Relaxed structures: Mg4IrRhGe2

Films of Mg4IrRhGe2 with (11-20) faces were cut to different thicknesses. Each has the bulk's composition, and bare surfaces. The in-plane lattice was held at the bulk's, and all atoms relaxed.

Mg4IrRhGe2 (P-6m2), relaxed in PBEsol:
{"group": "P-6m2", "cell": {"a": 4.265, "c": 8.699}, "sites": [["Ge", "1e", "2/3", "1/3", 0], ["Ge", "1f", "2/3", "1/3", 0.5], ["Ir", "1d", "1/3", "2/3", 0.5], ["Mg", "2g", 0, 0, 0.3318], ["Mg", "2h", "1/3", "2/3", 0.168], ["Rh", "1a", 0, 0, 0]]}

The (11-20) surface of Mg4IrRhGe2 (P-6m2), 4.3 Å film, relaxed in r2SCAN:
16
Lattice="8.761 0 0 0 7.3942 0 0 0 15.1328" pbc="T T F"
Ge 4.38 6.636 6.318
Mg 1.617 1.158 6.401
Mg 7.144 1.158 6.401
Mg 2.822 3.784 6.385
Mg 5.939 3.784 6.385
Ge 0 5.669 6.384
Ir 4.38 1.541 6.893
Rh 0 3.382 6.884
Ir 4.38 5.239 8.24
Rh 0 7.079 8.248
Mg 2.822 0.087 8.748
Mg 5.939 0.087 8.748
Ge 0 1.972 8.748
Mg 1.617 4.855 8.731
Mg 7.144 4.855 8.731
Ge 4.38 2.939 8.815

The (11-20) surface of Mg4IrRhGe2 (P-6m2), 4.3 Å film, relaxed in PBEsol:
16
Lattice="8.6988 0 0 0 7.3876 0 0 0 15.1328" pbc="T T F"
Ge 4.349 6.631 6.306
Mg 1.607 1.143 6.394
Mg 7.092 1.143 6.394
Mg 2.789 3.792 6.375
Mg 5.91 3.792 6.375
Ge 0 5.663 6.362
Ir 4.349 1.546 6.894
Rh 0 3.378 6.892
Ir 4.349 5.239 8.239
Rh 0 7.071 8.241
Mg 1.607 4.837 8.739
Mg 7.092 4.837 8.739
Mg 2.789 0.098 8.757
Mg 5.91 0.098 8.757
Ge 0 1.97 8.771
Ge 4.349 2.937 8.826

The (11-20) surface of Mg4IrRhGe2 (P-6m2), 6.4 Å film, relaxed in r2SCAN:
24
Lattice="8.761 0 0 0 7.3942 0 0 0 17.2656" pbc="T T F"
Mg 1.562 1.157 6.323
Mg 7.199 1.157 6.323
Mg 2.853 3.748 6.322
Mg 5.907 3.748 6.322
Ge 4.38 6.322 6.532
Ir 4.38 1.353 6.644
Ge 0 6.008 6.565
Rh 0 3.585 6.654
Mg 2.902 0.084 8.633
Mg 5.859 0.084 8.633
Ge 0 2.336 8.633
Ge 4.38 2.612 8.633
Mg 1.506 4.853 8.633
Mg 7.255 4.853 8.633
Ir 4.38 5.03 8.633
Rh 0 7.325 8.633
Ir 4.38 1.353 10.622
Rh 0 3.585 10.611
Ge 0 6.008 10.7
Ge 4.38 6.322 10.734
Mg 1.562 1.157 10.942
Mg 7.199 1.157 10.942
Mg 2.853 3.748 10.944
Mg 5.907 3.748 10.944

The (11-20) surface of Mg4IrRhGe2 (P-6m2), 6.4 Å film, relaxed in PBEsol:
24
Lattice="8.6988 0 0 0 7.3876 0 0 0 17.2656" pbc="T T F"
Mg 1.554 1.153 6.316
Mg 7.145 1.153 6.316
Mg 2.823 3.752 6.313
Mg 5.876 3.752 6.313
Ge 4.349 6.326 6.521
Ir 4.349 1.364 6.644
Ge 0 5.99 6.556
Rh 0 3.572 6.657
Mg 2.867 0.092 8.633
Mg 5.832 0.092 8.633
Ge 0 2.31 8.633
Ge 4.349 2.629 8.633
Mg 1.505 4.839 8.633
Mg 7.194 4.839 8.633
Ir 4.349 5.045 8.633
Rh 0 7.296 8.633
Ir 4.349 1.364 10.621
Rh 0 3.572 10.608
Ge 0 5.99 10.709
Ge 4.349 6.326 10.745
Mg 1.554 1.153 10.949
Mg 7.145 1.153 10.949
Mg 2.823 3.752 10.952
Mg 5.876 3.752 10.952

The (11-20) surface of Mg4IrRhGe2 (P-6m2), 8.5 Å film, relaxed in r2SCAN:
32
Lattice="8.761 0 0 0 7.3942 0 0 0 19.3984" pbc="T T F"
Mg 1.592 1.085 6.326
Mg 7.169 1.085 6.326
Mg 2.811 3.725 6.393
Mg 5.95 3.725 6.393
Ge 0 5.84 6.413
Ge 4.38 6.42 6.449
Ir 4.38 1.39 6.708
Rh 0 3.471 6.718
Rh 0 0.058 8.428
Ir 4.38 4.971 8.493
Mg 2.907 0.069 8.637
Mg 5.854 0.069 8.637
Mg 1.475 4.952 8.586
Mg 7.286 4.952 8.586
Ge 0 2.499 8.842
Ge 4.38 2.521 8.772
Ge 0 6.196 10.556
Ge 4.38 6.218 10.627
Mg 1.475 1.254 10.812
Mg 7.286 1.254 10.812
Mg 2.907 3.766 10.762
Mg 5.854 3.766 10.762
Ir 4.38 1.274 10.905
Rh 0 3.755 10.971
Ir 4.38 5.087 12.69
Rh 0 7.168 12.681
Ge 4.38 2.723 12.95
Mg 2.811 0.028 13.005
Mg 5.95 0.028 13.005
Ge 0 2.143 12.986
Mg 1.592 4.782 13.072
Mg 7.169 4.782 13.072

The (11-20) surface of Mg4IrRhGe2 (P-6m2), 8.5 Å film, relaxed in PBEsol:
32
Lattice="8.6988 0 0 0 7.3876 0 0 0 19.3984" pbc="T T F"
Mg 1.58 1.1 6.335
Mg 7.119 1.1 6.335
Mg 2.792 3.734 6.384
Mg 5.906 3.734 6.384
Ge 0 5.854 6.424
Ge 4.349 6.397 6.441
Ir 4.349 1.383 6.7
Rh 0 3.484 6.713
Rh 0 0.033 8.441
Ir 4.349 4.977 8.507
Mg 2.876 0.063 8.629
Mg 5.823 0.063 8.629
Mg 1.476 4.931 8.594
Mg 7.222 4.931 8.594
Ge 0 2.475 8.825
Ge 4.349 2.528 8.76
Ge 0 6.169 10.573
Ge 4.349 6.222 10.639
Mg 1.476 1.237 10.804
Mg 7.222 1.237 10.804
Mg 2.876 3.757 10.77
Mg 5.823 3.757 10.77
Ir 4.349 1.283 10.892
Rh 0 3.727 10.957
Ir 4.349 5.076 12.699
Rh 0 7.178 12.685
Mg 2.792 0.041 13.014
Mg 5.906 0.041 13.014
Ge 0 2.16 12.974
Ge 4.349 2.703 12.957
Mg 1.58 4.794 13.064
Mg 7.119 4.794 13.064

The (11-20) surface of Mg4IrRhGe2 (P-6m2), 10.7 Å film, relaxed in r2SCAN:
40
Lattice="8.761 0 0 0 7.3942 0 0 0 21.5312" pbc="T T F"
Mg 1.58 1.118 6.373
Mg 7.181 1.118 6.373
Mg 2.825 3.746 6.401
Mg 5.936 3.746 6.401
Ge 0 5.946 6.467
Ge 4.38 6.362 6.454
Ir 4.38 1.354 6.679
Rh 0 3.558 6.675
Ir 4.38 4.986 8.547
Rh 0 7.372 8.545
Mg 2.922 0.019 8.648
Mg 5.839 0.019 8.648
Mg 1.467 4.939 8.641
Mg 7.294 4.939 8.641
Ge 0 2.407 8.695
Ge 4.38 2.543 8.695
Mg 1.472 1.227 10.766
Ir 4.38 1.234 10.766
Mg 7.289 1.227 10.766
Rh 0 3.714 10.766
Mg 2.914 3.728 10.766
Mg 5.847 3.728 10.766
Ge 4.38 6.132 10.766
Ge 0 6.22 10.766
Ge 0 2.407 12.836
Ge 4.38 2.543 12.836
Mg 2.922 0.019 12.883
Mg 5.839 0.019 12.883
Mg 1.467 4.939 12.89
Mg 7.294 4.939 12.89
Ir 4.38 4.986 12.984
Rh 0 7.372 12.986
Ir 4.38 1.354 14.852
Rh 0 3.558 14.857
Mg 2.825 3.746 15.13
Mg 5.936 3.746 15.13
Ge 0 5.946 15.065
Ge 4.38 6.362 15.077
Mg 1.58 1.118 15.158
Mg 7.181 1.118 15.158

The (11-20) surface of Mg4IrRhGe2 (P-6m2), 10.7 Å film, relaxed in PBEsol:
40
Lattice="8.6988 0 0 0 7.3876 0 0 0 21.5312" pbc="T T F"
Mg 1.57 1.123 6.373
Mg 7.129 1.123 6.373
Mg 2.798 3.75 6.391
Mg 5.901 3.75 6.391
Ge 0 5.949 6.471
Ge 4.349 6.349 6.451
Ir 4.349 1.352 6.678
Rh 0 3.562 6.676
Mg 2.887 0.02 8.644
Mg 5.812 0.02 8.644
Mg 1.468 4.927 8.639
Mg 7.231 4.927 8.639
Ir 4.349 4.984 8.556
Rh 0 7.356 8.558
Ge 0 2.396 8.692
Ge 4.349 2.546 8.693
Mg 1.47 1.222 10.766
Ir 4.349 1.24 10.766
Mg 7.229 1.222 10.766
Rh 0 3.7 10.766
Mg 2.882 3.726 10.766
Mg 5.817 3.726 10.766
Ge 4.349 6.136 10.766
Ge 0 6.2 10.766
Ge 0 2.396 12.84
Ge 4.349 2.546 12.838
Mg 2.887 0.02 12.887
Mg 5.812 0.02 12.887
Mg 1.468 4.927 12.892
Mg 7.231 4.927 12.892
Ir 4.349 4.984 12.976
Rh 0 7.356 12.973
Ir 4.349 1.352 14.853
Rh 0 3.562 14.855
Mg 2.798 3.75 15.14
Mg 5.901 3.75 15.14
Ge 0 5.949 15.061
Ge 4.349 6.349 15.08
Mg 1.57 1.123 15.158
Mg 7.129 1.123 15.158
